Magnetic moments of ZrFe6Al6 (Immm)

The starting structure is Materials Project mp-1215723.

Method
VASP relaxed the atoms and the lattice in PBE, with PBE PAW potentials (Al, Fe_pv, Zr_sv), a 520 eV cutoff, Gaussian smearing of 0.1 eV and 6×6×6 k-points along the computed cell's own vectors. The spins are collinear and spin–orbit coupling is left out, so no moment has an orbital part. An atom's moment is the part within a sphere round it, so the atoms' moments needn't add up to the cell's. In a test, such moments on V to Ni lay typically 0.2 to 0.4 μB from measured ordered moments. In a test, a search of spin orders like the one below ended with antiparallel spins for three in four known antiferromagnets, and with parallel ones for seven in eight ferromagnets.

Computing times, on virtual CPUs of a shared server
Method | k-points | Work | Runs | Total CPU time
PBE (VASP) | 6×6×6 | 1 cell of 13 atoms, relaxed | 6 | 2.8 h
A total includes any relaxation, mostly from another method's geometry, and further runs for band edges, spin states, other properties or references, whose cells and meshes can differ.

The PBE formation energy is against the pure elements, each relaxed by the same method, and has no fitted corrections. In a test on known compounds, such values lay typically 0.05 eV per atom from measured enthalpies, and over 0.18 in one case of ten. It doesn't show whether the crystal is stable against other compounds.

Results
Net spin moment of the 13-atom cell: PBE gives 9.88 μB
Formation energy: PBE gives −0.400 eV/atom
Volume: PBE gives 13.66 Å³ per atom

In PBE the state given has parallel spins, and no gap or one of under 0.1 eV. Its spins started with sizes of 3 μB on Fe. The crystal was first relaxed from a start with parallel spins, and two other patterns of signs were then tried at that geometry. The first state is the one given. The nearest other had antiparallel spins that cancel, and lay 9 meV per atom of Fe above it. So small a difference leaves the true order open. The relaxation kept the symmetry of the atoms and their starting spins. Any distortions of under 0.02 Å were then averaged out.

Structure
The crystal is orthorhombic, Immm (No. 71), with a = 4.948 Å, b = 8.414 Å, c = 8.530 Å. These and the sites are of the conventional cell, and the computed one has 13 atoms.

Element | Site | Position | Spin moment in PBE (μB)
Al | 4i | 0, 0, 0.3437 | −0.03
Al | 4g | 0, 0.3352, 0 | −0.03
Al | 4j | 1/2, 0, 0.1850 | −0.04
Fe | 8k | 1/4, 1/4, 1/4 | 1.74
Fe | 4h | 1/2, 0.2397, 0 | 1.81
Zr | 2a | 0, 0, 0 | −0.14